Relaxed structures: Pd2Au3In3

In Pd2Au3In3, every Au atom was replaced by Co, Ni or Cu. Each began in the structure of Pd2Au3In3, and the atoms and the lattice relaxed within its symmetry.

Pd2Au3In3 (P-62m), relaxed in PBEsol (Quantum ESPRESSO):
{"group": "P-62m", "cell": {"a": 7.186, "c": 3.205}, "sites": [["Au", "3f", 0, 0.2262, 0], ["In", "3g", 0, 0.6047, 0.5], ["Pd", "2c", "1/3", "2/3", 0]]}

Pd2Co3In3 (P-62m), spin-polarized, unstable to distortion according to a learned potential, relaxed in PBEsol (Quantum ESPRESSO):
{"group": "P-62m", "cell": {"a": 6.199, "c": 3.846}, "sites": [["Co", "3f", 0, 0.214, 0], ["In", "3g", 0, 0.6541, 0.5], ["Pd", "2c", "1/3", "2/3", 0]]}

Pd2Ni3In3 (P-62m), unstable to distortion according to a learned potential, relaxed in PBEsol (Quantum ESPRESSO):
{"group": "P-62m", "cell": {"a": 6.349, "c": 3.61}, "sites": [["In", "3g", 0, 0.654, 0.5], ["Ni", "3f", 0, 0.2184, 0], ["Pd", "2c", "1/3", "2/3", 0]]}

Pd2Cu3In3 (P-62m), unstable to distortion according to a learned potential, relaxed in PBEsol (Quantum ESPRESSO):
{"group": "P-62m", "cell": {"a": 6.767, "c": 3.271}, "sites": [["Cu", "3f", 0, 0.2157, 0], ["In", "3g", 0, 0.6285, 0.5], ["Pd", "2c", "1/3", "2/3", 0]]}

Pd2Co3In3 (P-62m), held on the lattice of Pd2Au3In3, spin-polarized, relaxed in PBEsol (Quantum ESPRESSO):
{"group": "P-62m", "cell": {"a": 7.186, "c": 3.205}, "sites": [["Co", "3f", 0, 0.1878, 0], ["In", "3g", 0, 0.63, 0.5], ["Pd", "2c", "1/3", "2/3", 0]]}
